Relaxed structures: Y2CN3Br

In Y2CN3Br, one N atom in 12 (next to 4 Y) was replaced by O, S or Ge. All runs used one cell of 28 atoms, in which the atoms and the lattice relaxed.

O substituting for N (next to 4 Y) in Y2CN3Br (Cmmm), 1 in 12, spin-polarized, relaxed in PBE (VASP):
{"group": "Amm2", "cell": {"a": 7.509, "b": 13.23, "c": 9.212}, "sites": [["Br", "4d", 0, 0.126, 0.0012], ["Br", "4e", 0.5, 0.1262, 0.0016], ["C", "8f", 0.2461, 0.2483, 0.2503], ["N", "2a", 0, 0, 0.6491], ["N", "2b", 0.5, 0, 0.3436], ["N", "2b", 0.5, 0, 0.6539], ["N", "8f", 0.2447, 0.1717, 0.3274], ["N", "8f", 0.2474, 0.1755, 0.6731], ["O", "2a", 0, 0, 0.3434], ["Y", "4c", 0.25, 0, 0.7781], ["Y", "4c", 0.2554, 0, 0.2188], ["Y", "4d", 0, 0.1313, 0.5031], ["Y", "4e", 0.5, 0.1291, 0.5005]]}

S substituting for N (next to 4 Y) in Y2CN3Br (Cmmm), 1 in 12, spin-polarized, relaxed in PBE (VASP):
{"group": "Amm2", "cell": {"a": 7.811, "b": 13.244, "c": 9.319}, "sites": [["Br", "4d", 0, 0.1294, 0.9962], ["Br", "4e", 0.5, 0.126, 0.9983], ["C", "8f", 0.257, 0.2498, 0.2508], ["N", "2a", 0, 0, 0.6593], ["N", "2b", 0.5, 0, 0.3463], ["N", "2b", 0.5, 0, 0.6528], ["N", "8f", 0.2502, 0.1743, 0.672], ["N", "8f", 0.2633, 0.1748, 0.3281], ["S", "2a", 0, 0, 0.3347], ["Y", "4c", 0.2524, 0, 0.7743], ["Y", "4c", 0.2849, 0, 0.2042], ["Y", "4d", 0, 0.1414, 0.5274], ["Y", "4e", 0.5, 0.1287, 0.5011]]}

Ge substituting for N (next to 4 Y) in Y2CN3Br (Cmmm), 1 in 12, spin-polarized, relaxed in PBE (VASP):
28
Lattice="0.0629 -0.302 7.6856 4.6558 -6.9515 0.3076 4.8656 7.0922 -0.2322" pbc="T T T"
Br 4.856 5.438 0.212
Ge 3.743 0.132 0.874
Y 7.024 0.083 1.742
N 6.241 -2.321 1.785
N 6.347 2.356 1.756
C 7.171 -3.14 2.042
N 3.431 3.056 1.966
C 7.048 3.322 2.097
N 2.856 -2.804 2.649
Y 1.77 -0.745 2.615
Br 4.461 -5.633 3.406
Y 4.442 1.522 3.568
Y 4.785 -1.848 3.785
N 6.077 -0.006 3.776
N 3.159 -0.213 4.174
Br 4.907 5.26 4.435
N 6.389 -2.816 5.424
C 2.57 3.266 5.396
Y 7.373 0.201 5.521
N 3.408 2.404 5.7
N 6.683 2.485 5.806
C 2.55 -3.617 5.988
N 3.282 -2.614 5.966
Y 2.27 -0.366 6.122
Br 4.822 -5.501 7.327
N 6.156 -0.224 7.317
Y 5.218 -2.325 7.424
Y 5.026 2.05 7.537
